Relaxed structures: InCu3O2

In InCu3O2 at 7.5 GPa, every Cu atom was replaced by Li or Ag. Each began in the structure of InCu3O2, and the atoms and the lattice relaxed at 7.5 GPa within its symmetry.

InLi3O2 (R-3m), at 7.5 GPa, relaxed in PBEsol:
{"group": "R-3m", "cell": {"a": 5.853, "c": 8.095}, "sites": [["In", "3a", 0, 0, 0], ["Li", "9e", 0, 0.5, 0], ["O", "6c", 0, 0, 0.2862]]}

InAg3O2 (R-3m), at 7.5 GPa, relaxed in PBEsol:
{"group": "R-3m", "cell": {"a": 5.826, "c": 10.105}, "sites": [["Ag", "9e", 0, 0.5, 0], ["In", "3a", 0, 0, 0], ["O", "6c", 0, 0, 0.2153]]}
